Crystal record: Hf3TaSe8 (C2/m)

The starting structure is that of HfSe2 (P-3m1), with 1/4 of the Hf replaced by Ta in one ordered arrangement.

Structure relaxed by PBE+D3(BJ) in the program VASP.

Computing times, on virtual CPUs of a shared server
Method | k-points | One run
PBE+D3(BJ) (VASP) | 9×9×9 | 13 min on 16 CPUs
One run is the wall time to compute the 12-atom cell from scratch, at fixed geometry with those k-points, plus any analysis of its bands, orbitals and charges, which differs between methods.

The density of states is a broadened average over interpolated bands, and can be 20% or more from the value at the Fermi level itself.

Monoclinic, C2/m (No. 12), with a = 13.711 Å, b = 3.634 Å, c = 12.606 Å, β = 117.4°
Se 4i (0.1318, 0, 0.4874), 4i (0.6326, 0, 0.2352), 4i (0.3671, 0, 0.2720), 4i (0.8675, 0, 0.0187)
Hf 4i (0.0001, 0, 0.7471), 2b (0, 1/2, 0)
Ta 2d (0, 1/2, 1/2)

Method | Formation energy (eV/atom) | Volume per atom (Å³) | Density of states within 0.4 eV of E_F (states/eV per atom)
PBE+D3(BJ) | −1.181 | 23.23 | 0.27

It has no band gap in PBE+D3(BJ), and the states at the Fermi level are mainly Ta d, Hf d and Se p.